Relaxed structures: K2Cu2GeS4

In K2Cu2GeS4, one Ge atom in 4 was replaced by Al or Si. All runs used one cell of 36 atoms, in which the atoms and the lattice relaxed.

Al substituting for Ge in K2Cu2GeS4 (P2/c), 1 in 4, spin-polarized, relaxed in r2SCAN (VASP):
36
Lattice="-7.0985 5.3319 -0.0304 -7.0985 -5.3319 -0.0304 2.7873 0 10.2009" pbc="T T T"
Cu -10.717 -1.331 0.116
Cu -3.645 -1.312 0.277
S -5.321 -2.768 0.784
S -5.297 2.531 0.768
S -9.992 0.146 1.76
S -2.861 0.145 1.848
Ge -4.643 -3.988 2.517
K -8.176 -2.541 2.512
Ge -4.611 1.344 2.538
K -8.176 2.795 2.512
S -6.393 -5.187 3.207
S -6.36 0.146 3.264
S -3.957 -2.8 4.287
S -3.933 2.564 4.271
Cu -5.609 4.02 4.778
Cu -5.636 -1.331 4.908
K -9.255 -0.011 5.078
K -2.175 0.037 5.118
Cu -5.827 -3.997 5.365
Cu -5.865 1.295 5.359
S -7.511 -2.539 5.832
S -7.494 2.799 5.851
S -4.996 -0.147 6.899
S -5.04 5.164 6.875
K -3.255 -2.802 7.65
Al -6.783 -1.344 7.613
K -3.212 2.53 7.606
Ge -6.783 3.979 7.613
S -8.57 -0.147 8.326
S -1.427 -0.168 8.381
S -6.055 -2.539 9.393
S -6.072 2.799 9.374
Cu -7.7 1.295 9.866
Cu -0.64 1.335 9.891
K -4.292 -5.295 10.137
K -4.311 -0.011 10.148

Al substituting for Ge in K2Cu2GeS4 (P2/c), 1 in 4, spin-polarized, relaxed in PBEsol (GPAW):
36
Lattice="-7.0427 5.2677 -0.0128 -7.0427 -5.2677 -0.0128 2.7402 0 10.1515" pbc="T T T"
Cu -10.61 -1.316 0.106
Cu -3.591 -1.308 0.25
S -5.289 -2.726 0.778
S -5.268 2.517 0.751
S -9.893 0.12 1.777
S -2.819 0.125 1.842
Ge -4.604 -3.948 2.527
K -8.118 -2.524 2.522
Ge -4.59 1.32 2.53
K -8.118 2.739 2.522
S 0.668 0.125 3.227
S -6.344 0.12 3.267
S -3.926 -2.751 4.305
S -3.905 2.542 4.278
Cu -5.603 3.959 4.807
Cu -5.627 -1.316 4.938
K -9.184 -0.006 5.081
K -2.184 0.028 5.107
Cu -5.793 -3.951 5.311
Cu -5.781 1.311 5.317
S -7.492 -2.525 5.816
S -7.463 2.747 5.828
S -4.951 -0.121 6.891
S -4.997 5.121 6.853
K -3.256 -2.751 7.618
Al -6.748 -1.322 7.598
K -3.197 2.517 7.59
Ge -6.748 3.934 7.598
S -8.546 -0.121 8.304
S -1.457 -0.146 8.355
S -6.004 -2.525 9.379
S -6.034 2.747 9.367
Cu -7.716 1.311 9.878
Cu -0.66 1.317 9.897
K -11.312 0.028 10.089
K -4.312 -0.006 10.114

Si substituting for Ge in K2Cu2GeS4 (P2/c), 1 in 4, relaxed in r2SCAN (VASP):
36
Lattice="-7.0496 5.3374 -0.0161 -7.0496 -5.3374 -0.0161 2.7477 0 10.181" pbc="T T T"
K -7.044 -0.007 -0.013
Cu -10.674 -1.323 0.232
Cu -3.63 -1.323 0.273
S -5.292 -2.807 0.762
S -5.293 2.546 0.775
S -9.902 0.158 1.797
S -2.84 0.178 1.8
Ge -4.605 -3.986 2.532
K -8.125 -2.529 2.525
Ge -4.596 1.352 2.534
K -8.125 2.81 2.525
S -6.36 -5.159 3.266
S -6.348 0.158 3.253
S -3.908 -2.791 4.291
S -3.909 2.531 4.304
Cu -5.576 -1.323 4.819
Cu -5.571 4.015 4.793
K -9.206 -0.007 5.063
K -2.159 0.004 5.09
Cu -5.778 -3.993 5.386
Cu -5.824 1.287 5.362
S -7.433 -2.505 5.947
S -7.45 2.802 5.856
S -4.993 5.174 6.905
S -5.071 -0.194 6.954
K -3.219 -2.811 7.623
Si -6.751 -1.347 7.616
K -3.233 2.526 7.624
Ge -6.751 3.99 7.616
S -8.431 -0.194 8.278
S -1.46 -0.164 8.342
S -6.069 -2.505 9.285
S -6.053 2.802 9.376
Cu -7.678 1.287 9.869
Cu -0.675 1.344 9.861
K -11.344 0.004 10.141

Si substituting for Ge in K2Cu2GeS4 (P2/c), 1 in 4, relaxed in PBEsol (GPAW):
36
Lattice="-6.9983 5.2771 0.0018 -6.9983 -5.2771 0.0018 2.7018 0 10.1432" pbc="T T T"
K -6.997 -0.007 0.006
Cu -10.579 -1.314 0.213
Cu -3.589 -1.31 0.243
S -5.267 -2.764 0.753
S -5.271 2.531 0.771
S -9.814 0.135 1.811
S -2.802 0.158 1.799
Ge -4.577 -3.947 2.535
K -8.072 -2.517 2.538
Ge -4.57 1.33 2.539
K -8.072 2.76 2.538
S -6.331 0.135 3.265
S 0.654 0.158 3.273
S -3.876 -2.746 4.303
S -3.879 2.513 4.322
Cu -5.557 3.967 4.832
Cu -5.566 -1.314 4.863
K -9.147 -0.007 5.07
K -2.155 0.004 5.083
Cu -5.732 -3.945 5.339
Cu -5.761 1.292 5.329
S -7.426 2.756 5.841
S -7.409 -2.494 5.934
S -5.032 -0.173 6.945
S -11.951 -0.143 6.894
K -3.218 -2.764 7.604
Si -6.721 -1.33 7.61
K -3.227 2.513 7.613
Ge -6.721 3.949 7.61
S -8.411 -0.173 8.274
S -1.492 -0.143 8.325
S -6.034 -2.494 9.285
S -6.017 2.756 9.378
Cu -7.682 1.292 9.89
Cu -0.713 1.332 9.879
K -11.288 0.004 10.136
